Relaxed structures: HfZr3O8

In HfZr3O8, one O atom in 16 (site 6 of 6) was replaced by N or F. All runs used one cell of 24 atoms, in which the atoms and the lattice relaxed.

N substituting for O (site 6 of 6) in HfZr3O8 (Pmm2), 1 in 16, spin-polarized, relaxed in LDA (VASP):
24
Lattice="-3.5951 0 -5.0678 3.5951 0 -5.0678 0 -7.1194 0" pbc="T T T"
O -0.027 -5.359 -8.65
O -0.027 -1.76 -8.65
Zr -1.798 -5.351 -7.583
Zr -1.798 -1.768 -7.583
O 1.798 -3.56 -6.631
O -1.798 -3.56 -6.499
O -1.798 0 -6.52
O 1.798 0 -6.526
O 0.017 -5.326 -6.118
O 0.017 -1.793 -6.118
Hf 0.024 -3.56 -5.055
Hf 3.571 -3.56 -5.055
Zr 0.017 0 -5.065
Zr 3.578 0 -5.065
N -1.798 -3.56 -4.081
O 1.798 -3.56 -4.014
O -1.798 0 -4.011
O 1.798 0 -3.995
O 0.027 -5.359 -3.583
O 0.027 -1.76 -3.583
Zr -1.798 -5.365 -2.572
Zr -1.798 -1.754 -2.572
O -0.017 -5.326 -1.05
O -0.017 -1.793 -1.05

F substituting for O (site 6 of 6) in HfZr3O8 (Pmm2), 1 in 16, relaxed in LDA (VASP):
24
Lattice="-3.5573 0 -5.0685 3.5573 0 -5.0685 0 -7.1537 0" pbc="T T T"
Zr 0.018 0 -10.1
O 0.034 -5.256 -8.717
O 0.034 -1.898 -8.717
Zr 1.779 -5.47 -7.553
Zr 1.779 -1.683 -7.553
O 1.779 -3.577 -6.574
O -1.779 -3.577 -6.526
O -1.779 0 -6.438
O 1.779 0 -6.385
O 0.011 -5.369 -6.16
O 0.011 -1.784 -6.16
Hf 0.088 -3.577 -5.157
Hf 3.469 -3.577 -5.157
Zr -0.018 0 -5.031
F -1.779 -3.577 -4.091
O 1.779 -3.577 -4.049
O -1.779 0 -3.879
O 1.779 0 -3.909
O -0.034 -5.256 -3.649
O -0.034 -1.898 -3.649
Zr 1.779 -5.378 -2.537
Zr 1.779 -1.775 -2.537
O -0.011 -5.369 -1.092
O -0.011 -1.784 -1.092
